Computed properties of HfTaC2 (P4/mmm)

The starting structure is that of HfC (Fm-3m), with 1/2 of the Hf replaced by Ta in one ordered arrangement.

How was it computed?
We optimised the atoms and lattice with plane-wave PBEsol in VASP, keeping the symmetry. For comparison we relaxed it with the machine-learned potential MACE-MPA-0.

Computing times, on virtual CPUs of a shared server
Method | k-points | One run
PBEsol (VASP) | 12×12×9 | 54 s on 1 CPU
MACE-MPA-0 | n/a | under 1 s on 1 CPU
One run is the wall time to compute the 4-atom cell from scratch, at fixed geometry with those k-points, plus any analysis of its bands, orbitals and charges, which differs between methods.

The density of states is a broadened average over interpolated bands, and can be 20% or more from the value at the Fermi level itself. The formation energy's elemental references include diamond-cubic C. The Fermi velocity is from interpolated bands, which at times puts it 10 to 20% too low.

Where are the atoms?
The crystal is tetragonal (P4/mmm). Its primitive cell in JSON:
{"lattice_angstrom": [[3.1961, 0.0, 0.0], [0.0, 3.1961, 0.0], [0.0, 0.0, 4.5079]], "species": ["C", "C", "Hf", "Ta"], "fractional": [[0.0, 0.0, 0.5], [0.5, 0.5, 0.0], [0.5, 0.5, 0.5], [0.0, 0.0, 0.0]]}

What does the calculation predict?
Property | PBEsol | MACE-MPA-0
Formation energy (eV/atom) | −0.874 | −0.871
Volume per atom (Å³) | 11.51 | 11.79
Bulk modulus (GPa) | 301 | 329
Density of states at E_F (states/eV per atom) | 0.27 | n/a
Shear modulus (GPa) | 217 | 231
Debye temperature from elasticity (K) | 578 | 598
Highest phonon at Γ (cm⁻¹) | 639 | 638
Mean Fermi velocity (10⁵ m/s) | 8.0 | n/a

It has no band gap in PBEsol, and the states at the Fermi level are mainly Ta d and Hf d.

What has been measured?
The measured Young's modulus is 549 GPa (Cedillos et al., 2015; one of 2 reports; on samples of about this composition whose sites are disordered), while PBEsol gives 525 GPa.

What is known of its stability?
At 0 K, PBEsol finds no imaginary vibration at the zone centre.